Relaxed structures: Ga2PAs

One point defect at a time was put into Ga2PAs: Ga vacancy (site 5 of 6); As interstitial. The perfect cell has 36 atoms. Its lattice was held, and the atoms relaxed.

Ga2PAs (P3m1), relaxed in PBEsol (VASP):
{"group": "P3m1", "cell": {"a": 3.909, "c": 19.343}, "sites": [["As", "1a", 0, 0, 0.2911], ["As", "1b", "1/3", "2/3", 0.1198], ["As", "1b", "1/3", "2/3", 0.4624], ["Ga", "1a", 0, 0, 0.1644], ["Ga", "1a", 0, 0, 0.5073], ["Ga", "1a", 0, 0, 0.8311], ["Ga", "1b", "1/3", "2/3", 0.3358], ["Ga", "1b", "1/3", "2/3", 0.669], ["Ga", "1b", "1/3", "2/3", 0.9928], ["P", "1a", 0, 0, 0.6294], ["P", "1a", 0, 0, 0.9535], ["P", "1b", "1/3", "2/3", 0.7914]]}

A neutral Ga vacancy (site 5 of 6) in Ga2PAs (P3m1), 36-atom cell, relaxed in PBEsol (VASP):
{"group": "P31m", "cell": {"a": 6.771, "c": 19.343}, "sites": [["As", "1a", 0, 0, 0.2914], ["As", "2b", "1/3", "2/3", 0.2898], ["As", "3c", 0, 0.6655, 0.4634], ["As", "3c", 0, 0.669, 0.1169], ["Ga", "1a", 0, 0, 0.1641], ["Ga", "1a", 0, 0, 0.5093], ["Ga", "2b", "1/3", "2/3", 0.1618], ["Ga", "2b", "1/3", "2/3", 0.511], ["Ga", "2b", "1/3", "2/3", 0.8288], ["Ga", "3c", 0, 0.6654, 0.3363], ["Ga", "3c", 0, 0.6686, 0.6747], ["Ga", "3c", 0, 0.6763, 0.9873], ["P", "1a", 0, 0, 0.6307], ["P", "1a", 0, 0, 0.9409], ["P", "2b", "1/3", "2/3", 0.633], ["P", "2b", "1/3", "2/3", 0.9523], ["P", "3c", 0, 0.6856, 0.7958]]}

A neutral As interstitial in Ga2PAs (P3m1), 36-atom cell, spin-polarized, relaxed in PBEsol (VASP):
37
Lattice="0 6.7709 0 -5.8638 -3.3855 0 0 0 19.3434" pbc="T T T"
As -4.961 -1.646 1.227
As -1.948 1.05 2.23
As -5.778 1.179 2.229
Ga -1.767 3.293 3.117
As -3.84 4.497 3.208
Ga -3.887 0.175 3.38
Ga -0.12 6.69 3.366
As -1.944 3.393 5.608
As -0.135 0.021 5.783
As -3.983 0.13 5.794
Ga -3.944 -2.224 6.39
Ga -2.023 1.218 6.628
Ga -0.104 4.553 6.628
As -3.908 -2.256 8.848
As -1.961 1.149 9.02
As -0.02 4.515 9.02
Ga -5.834 -3.361 9.78
Ga -3.913 -0.034 9.776
Ga -1.999 3.413 9.805
P -3.886 -0.038 12.112
P -5.825 3.377 12.115
P -1.954 3.38 12.121
Ga -5.844 1.103 12.805
Ga -1.929 1.116 12.805
Ga -3.883 4.494 12.899
P -5.831 1.079 15.136
P -1.906 1.109 15.136
P -3.864 4.477 15.243
Ga -3.857 0.012 15.865
Ga -5.86 3.318 15.861
Ga -1.881 3.332 15.943
P -3.775 -0.031 18.196
P -5.79 3.259 18.19
P -1.764 3.26 18.319
Ga -3.741 4.39 18.723
Ga -1.823 1.004 19.072
Ga -5.701 1.055 19.072
